Relaxed structures: Ba2Au

In Ba2Au, every Au atom was replaced by Cu, Zn or Ag. Each began in the structure of Ba2Au, and the atoms and the lattice relaxed within its symmetry.

Ba2Au (Amm2), relaxed in PBEsol (our DFT code):
{"group": "Amm2", "cell": {"a": 4.939, "b": 4.246, "c": 11.979}, "sites": [["Au", "2a", 0, 0, 0.72], ["Ba", "2a", 0, 0, 0.0005], ["Ba", "2b", 0.5, 0, 0.2608]]}

Ba2Au (Amm2), relaxed in MS-B86bl (VASP):
{"group": "Amm2", "cell": {"a": 5.091, "b": 4.346, "c": 12.308}, "sites": [["Au", "2a", 0, 0, 0.721], ["Ba", "2a", 0, 0, 0.0012], ["Ba", "2b", 0.5, 0, 0.2591]]}

Ba2Au (Amm2), relaxed in LDA (SIESTA):
{"group": "Amm2", "cell": {"a": 4.732, "b": 4.252, "c": 11.708}, "sites": [["Au", "2a", 0, 0, 0.7137], ["Ba", "2a", 0, 0, 0.9984], ["Ba", "2b", 0.5, 0, 0.2691]]}

Ba2Cu (Amm2), relaxed in r2SCAN (our DFT code):
{"group": "Amm2", "cell": {"a": 5.031, "b": 4.24, "c": 12.179}, "sites": [["Ba", "2a", 0, 0, 0.002], ["Ba", "2b", 0.5, 0, 0.2573], ["Cu", "2a", 0, 0, 0.722]]}

Ba2Cu (Amm2), relaxed in PBEsol (our DFT code):
{"group": "Amm2", "cell": {"a": 4.87, "b": 4.151, "c": 11.949}, "sites": [["Ba", "2a", 0, 0, 0.0012], ["Ba", "2b", 0.5, 0, 0.2596], ["Cu", "2a", 0, 0, 0.7206]]}

Ba2Cu (Amm2), relaxed in MS-B86bl (VASP):
{"group": "Amm2", "cell": {"a": 5.016, "b": 4.297, "c": 12.396}, "sites": [["Ba", "2a", 0, 0, 0.0016], ["Ba", "2b", 0.5, 0, 0.259], ["Cu", "2a", 0, 0, 0.7208]]}

Ba2Cu (Amm2), relaxed in LDA (SIESTA) (doubtful: it relaxed to a cell whose proportions differ from the given one's by over 8%):
{"group": "Amm2", "cell": {"a": 4.441, "b": 4.215, "c": 11.785}, "sites": [["Ba", "2a", 0, 0, 0.0021], ["Ba", "2b", 0.5, 0, 0.274], ["Cu", "2a", 0, 0, 0.7052]]}

Ba2Zn (Amm2), relaxed in PBEsol (our DFT code):
{"group": "Amm2", "cell": {"a": 5.299, "b": 4.158, "c": 11.885}, "sites": [["Ba", "2a", 0, 0, 0.0006], ["Ba", "2b", 0.5, 0, 0.2619], ["Zn", "2a", 0, 0, 0.7189]]}

Ba2Zn (Amm2), relaxed in MS-B86bl (VASP):
{"group": "Amm2", "cell": {"a": 5.453, "b": 4.301, "c": 12.311}, "sites": [["Ba", "2a", 0, 0, 0.0015], ["Ba", "2b", 0.5, 0, 0.2604], ["Zn", "2a", 0, 0, 0.7194]]}

Ba2Zn (Amm2), relaxed in LDA (SIESTA):
{"group": "Amm2", "cell": {"a": 5.234, "b": 3.876, "c": 11.405}, "sites": [["Ba", "2a", 0, 0, 0.9994], ["Ba", "2b", 0.5, 0, 0.2587], ["Zn", "2a", 0, 0, 0.7233]]}

Ba2Ag (Amm2), relaxed in PBEsol (our DFT code):
{"group": "Amm2", "cell": {"a": 5.011, "b": 4.315, "c": 12.286}, "sites": [["Ag", "2a", 0, 0, 0.7188], ["Ba", "2a", 0, 0, 0.9998], ["Ba", "2b", 0.5, 0, 0.2627]]}

Ba2Ag (Amm2), relaxed in MS-B86bl (VASP):
{"group": "Amm2", "cell": {"a": 5.18, "b": 4.457, "c": 12.716}, "sites": [["Ag", "2a", 0, 0, 0.7197], ["Ba", "2a", 0, 0, 0.0002], ["Ba", "2b", 0.5, 0, 0.2615]]}

Ba2Zn (Amm2), held on the lattice of Ba2Au, relaxed in r2SCAN (our DFT code):
{"group": "Amm2", "cell": {"a": 5.071, "b": 4.316, "c": 12.197}, "sites": [["Ba", "2a", 0, 0, 0.0021], ["Ba", "2b", 0.5, 0, 0.2635], ["Zn", "2a", 0, 0, 0.7157]]}

Ba2Zn (Amm2), held on the lattice of Ba2Au, relaxed in PBEsol (our DFT code):
{"group": "Amm2", "cell": {"a": 4.939, "b": 4.246, "c": 11.979}, "sites": [["Ba", "2a", 0, 0, 0.9999], ["Ba", "2b", 0.5, 0, 0.2685], ["Zn", "2a", 0, 0, 0.7129]]}

Ba2Zn (Amm2), held on the lattice of Ba2Au, relaxed in MS-B86bl (VASP):
{"group": "Amm2", "cell": {"a": 5.092, "b": 4.345, "c": 12.308}, "sites": [["Ba", "2a", 0, 0, 0.0012], ["Ba", "2b", 0.5, 0, 0.2653], ["Zn", "2a", 0, 0, 0.7148]]}

Ba2Zn (Amm2), held on the lattice of Ba2Au, relaxed in LDA (SIESTA):
{"group": "Amm2", "cell": {"a": 4.732, "b": 4.252, "c": 11.708}, "sites": [["Ba", "2a", 0, 0, 0.997], ["Ba", "2b", 0.5, 0, 0.2774], ["Zn", "2a", 0, 0, 0.7069]]}
